Relaxed structures: Y8NSe3S3

One point defect at a time was put into Y8NSe3S3: S vacancy; Se vacancy; Y vacancy (5-fold site). The perfect cell has 30 atoms. Its lattice was held, and the atoms relaxed.

Y8NSe3S3 (R-3m), relaxed in r2SCAN:
{"group": "R-3m", "cell": {"a": 7.805, "c": 19.591}, "sites": [["N", "3a", 0, 0, 0], ["S", "9e", 0, 0.5, 0], ["Se", "9d", 0, 0.5, 0.5], ["Y", "6c", 0, 0, 0.2584], ["Y", "18h", 0.0285, 0.5142, 0.7374]]}

Y8NSe3S3 (R-3m), relaxed in PBEsol:
{"group": "R-3m", "cell": {"a": 7.713, "c": 19.375}, "sites": [["N", "3a", 0, 0, 0], ["S", "9e", 0, 0.5, 0], ["Se", "9d", 0, 0.5, 0.5], ["Y", "6c", 0, 0, 0.2578], ["Y", "18h", 0.029, 0.5145, 0.7375]]}

A neutral S vacancy in Y8NSe3S3 (R-3m), 30-atom cell, relaxed in r2SCAN:
{"group": "C2/m", "cell": {"a": 13.518, "b": 7.805, "c": 13.816, "beta": 109.04}, "sites": [["N", "2a", 0, 0, 0], ["N", "2d", 0, 0.5, 0.5], ["S", "2b", 0, 0.5, 0], ["S", "4e", 0.25, 0.25, 0], ["S", "4f", 0.25, 0.25, 0.5], ["Se", "4i", 0.2492, 0.5, 0.7458], ["Se", "8j", 0.0002, 0.25, 0.7503], ["Y", "4i", 0.1165, 0.5, 0.3947], ["Y", "4i", 0.1168, 0, 0.8938], ["Y", "4i", 0.1264, 0, 0.3886], ["Y", "4i", 0.1297, 0.5, 0.885], ["Y", "8j", 0.1108, 0.268, 0.6056], ["Y", "8j", 0.1117, 0.2274, 0.1071]]}

A neutral S vacancy in Y8NSe3S3 (R-3m), 30-atom cell, relaxed in PBEsol:
{"group": "C2/m", "cell": {"a": 13.36, "b": 7.713, "c": 13.663, "beta": 109.02}, "sites": [["N", "2a", 0, 0, 0], ["N", "2d", 0, 0.5, 0.5], ["S", "2b", 0, 0.5, 0], ["S", "4e", 0.25, 0.25, 0], ["S", "4f", 0.25, 0.25, 0.5], ["Se", "4i", 0.2487, 0.5, 0.7461], ["Se", "8j", 0.0003, 0.2495, 0.7498], ["Y", "4i", 0.1163, 0, 0.8936], ["Y", "4i", 0.1166, 0.5, 0.3944], ["Y", "4i", 0.1279, 0, 0.3868], ["Y", "4i", 0.129, 0.5, 0.8842], ["Y", "8j", 0.111, 0.269, 0.6058], ["Y", "8j", 0.1116, 0.2273, 0.1076]]}

A neutral Se vacancy in Y8NSe3S3 (R-3m), 30-atom cell, relaxed in r2SCAN:
{"group": "C2/m", "cell": {"a": 13.518, "b": 7.805, "c": 13.816, "beta": 109.04}, "sites": [["N", "4i", 0.2478, 0, 0.2498], ["S", "4i", 0.2491, 0, 0.7441], ["S", "8j", 0.0007, 0.2491, 0.252], ["Se", "2a", 0, 0, 0], ["Se", "4e", 0.25, 0.25, 0], ["Se", "4f", 0.25, 0.25, 0.5], ["Y", "4i", 0.119, 0.5, 0.3693], ["Y", "4i", 0.1212, 0, 0.8607], ["Y", "4i", 0.1328, 0.5, 0.8528], ["Y", "4i", 0.1335, 0, 0.3582], ["Y", "8j", 0.1353, 0.2748, 0.6388], ["Y", "8j", 0.1384, 0.2296, 0.1454]]}

A neutral Se vacancy in Y8NSe3S3 (R-3m), 30-atom cell, relaxed in PBEsol:
{"group": "C2/m", "cell": {"a": 13.36, "b": 7.713, "c": 13.663, "beta": 109.02}, "sites": [["N", "4i", 0.2492, 0, 0.2507], ["S", "4i", 0.2484, 0, 0.7441], ["S", "8j", 0.0006, 0.2497, 0.2522], ["Se", "2a", 0, 0, 0], ["Se", "4e", 0.25, 0.25, 0], ["Se", "4f", 0.25, 0.25, 0.5], ["Y", "4i", 0.1203, 0.5, 0.3684], ["Y", "4i", 0.121, 0, 0.8614], ["Y", "4i", 0.1329, 0.5, 0.8536], ["Y", "4i", 0.1336, 0, 0.358], ["Y", "8j", 0.1352, 0.2743, 0.6387], ["Y", "8j", 0.1386, 0.2295, 0.1454]]}

A neutral Y vacancy (5-fold site) in Y8NSe3S3 (R-3m), 30-atom cell, relaxed in r2SCAN:
29
Lattice="3.9024 6.7591 0 3.9024 -6.7591 0 -3.9024 2.253 -13.0604" pbc="T T T"
S -1.945 5.629 -13.049
Y 0.004 -2.455 -11.657
Y -2.098 1.211 -11.679
Y 2.129 1.224 -11.657
Y 0.012 4.499 -11.581
Se -1.939 3.352 -9.793
Se 1.951 3.38 -9.756
Se 0.03 6.763 -9.793
Y 2.028 -1.171 -8.027
Y 3.918 2.244 -7.975
Y -0.004 2.482 -7.868
Y 1.751 5.521 -7.868
N 3.669 -2.118 -6.702
S 1.95 1.133 -6.497
S 5.86 1.123 -6.485
S 3.896 4.504 -6.497
Y 2.168 -3.259 -5.163
Y 3.907 -0.248 -5.163
Y -0.005 0.003 -4.988
Se 1.975 -1.14 -3.262
Se 0.068 2.27 -3.278
Se 1.97 5.565 -3.278
Y 3.929 -2.268 -1.503
Y 1.786 1.026 -1.38
Y 6.034 1.022 -1.413
Y 3.907 4.699 -1.38
S 1.973 -3.389 0
N 0.005 -0.003 -0.015
S 3.922 -0.014 0

A neutral Y vacancy (5-fold site) in Y8NSe3S3 (R-3m), 30-atom cell, relaxed in PBEsol:
29
Lattice="3.8567 6.68 0 3.8567 -6.68 0 -3.8567 2.2267 -12.9164" pbc="T T T"
S -1.92 5.562 -12.904
Y 0.004 -2.43 -11.526
Y -2.076 1.199 -11.549
Y 2.106 1.212 -11.526
Y 0.009 4.448 -11.44
Se -1.916 3.311 -9.683
Se 1.929 3.34 -9.655
Se 0.032 6.684 -9.683
Y 1.995 -1.152 -7.937
Y 3.867 2.221 -7.893
Y 0.003 2.456 -7.779
Y 1.731 5.449 -7.779
N 3.633 -2.097 -6.629
S 1.931 1.134 -6.412
S 5.791 1.11 -6.418
S 3.84 4.44 -6.412
Y 2.146 -3.215 -5.112
Y 3.857 -0.251 -5.112
Y -0.001 0 -4.936
Se 0.081 2.255 -3.255
Se 1.944 5.483 -3.255
Se 1.951 -1.126 -3.221
Y 3.881 -2.241 -1.486
Y 1.752 1.011 -1.362
Y 5.981 1 -1.399
Y 3.857 4.657 -1.362
S 1.942 -3.354 -0.006
N 0.006 -0.004 -0.005
S 3.876 -0.005 -0.006
